Relaxed structures: Ga4P3As

In Ga4P3As, every Ga atom was replaced by Al or In. Each began in the structure of Ga4P3As, and the atoms and the lattice relaxed within its symmetry.

Ga4P3As (Amm2), relaxed in r2SCAN+D4 (our DFT code):
{"group": "Amm2", "cell": {"a": 3.878, "b": 7.755, "c": 10.959}, "sites": [["As", "2a", 0, 0, 0.1252], ["Ga", "2b", 0.5, 0, 0.5003], ["Ga", "2b", 0.5, 0, 0.9953], ["Ga", "4d", 0, 0.2452, 0.7521], ["P", "2a", 0, 0, 0.625], ["P", "4e", 0.5, 0.2498, 0.375]]}

Ga4P3As (Amm2), relaxed in optB88-vdW (SIESTA):
{"group": "Amm2", "cell": {"a": 3.963, "b": 7.924, "c": 11.197}, "sites": [["As", "2a", 0, 0, 0.1252], ["Ga", "2b", 0.5, 0, 0.5003], ["Ga", "2b", 0.5, 0, 0.9953], ["Ga", "4d", 0, 0.2451, 0.7521], ["P", "2a", 0, 0, 0.625], ["P", "4e", 0.5, 0.2499, 0.375]]}

Al4P3As (Amm2), relaxed in PBEsol (our DFT code):
{"group": "Amm2", "cell": {"a": 3.906, "b": 7.808, "c": 11.033}, "sites": [["Al", "2b", 0.5, 0, 0.5004], ["Al", "2b", 0.5, 0, 0.9954], ["Al", "4d", 0, 0.2451, 0.7521], ["As", "2a", 0, 0, 0.1253], ["P", "2a", 0, 0, 0.6247], ["P", "4e", 0.5, 0.2494, 0.3749]]}

Al4P3As (Amm2), relaxed in r2SCAN+D4 (our DFT code):
{"group": "Amm2", "cell": {"a": 3.898, "b": 7.793, "c": 11.016}, "sites": [["Al", "2b", 0.5, 0, 0.5005], ["Al", "2b", 0.5, 0, 0.9955], ["Al", "4d", 0, 0.2455, 0.752], ["As", "2a", 0, 0, 0.1252], ["P", "2a", 0, 0, 0.6249], ["P", "4e", 0.5, 0.2494, 0.3749]]}

Al4P3As (Amm2), relaxed in optB88-vdW (SIESTA):
{"group": "Amm2", "cell": {"a": 3.959, "b": 7.916, "c": 11.189}, "sites": [["Al", "2b", 0.5, 0, 0.5003], ["Al", "2b", 0.5, 0, 0.9954], ["Al", "4d", 0, 0.2452, 0.7521], ["As", "2a", 0, 0, 0.1253], ["P", "2a", 0, 0, 0.6248], ["P", "4e", 0.5, 0.2496, 0.3749]]}

In4P3As (Amm2), relaxed in optB88-vdW (SIESTA):
{"group": "Amm2", "cell": {"a": 4.279, "b": 8.558, "c": 12.092}, "sites": [["As", "2a", 0, 0, 0.1253], ["In", "2b", 0.5, 0, 0.5004], ["In", "2b", 0.5, 0, 0.9958], ["In", "4d", 0, 0.2458, 0.7518], ["P", "2a", 0, 0, 0.6249], ["P", "4e", 0.5, 0.2494, 0.375]]}

Al4P3As (Amm2), held on the lattice of Ga4P3As, relaxed in PBEsol (our DFT code):
{"group": "Amm2", "cell": {"a": 3.885, "b": 7.775, "c": 10.972}, "sites": [["Al", "2b", 0.5, 0, 0.5003], ["Al", "2b", 0.5, 0, 0.9953], ["Al", "4d", 0, 0.2451, 0.7521], ["As", "2a", 0, 0, 0.1254], ["P", "2a", 0, 0, 0.6247], ["P", "4e", 0.5, 0.2493, 0.375]]}

Al4P3As (Amm2), held on the lattice of Ga4P3As, relaxed in optB88-vdW (SIESTA):
{"group": "Amm2", "cell": {"a": 3.963, "b": 7.924, "c": 11.197}, "sites": [["Al", "2b", 0.5, 0, 0.5003], ["Al", "2b", 0.5, 0, 0.9954], ["Al", "4d", 0, 0.2452, 0.7521], ["As", "2a", 0, 0, 0.1253], ["P", "2a", 0, 0, 0.6248], ["P", "4e", 0.5, 0.2497, 0.3749]]}
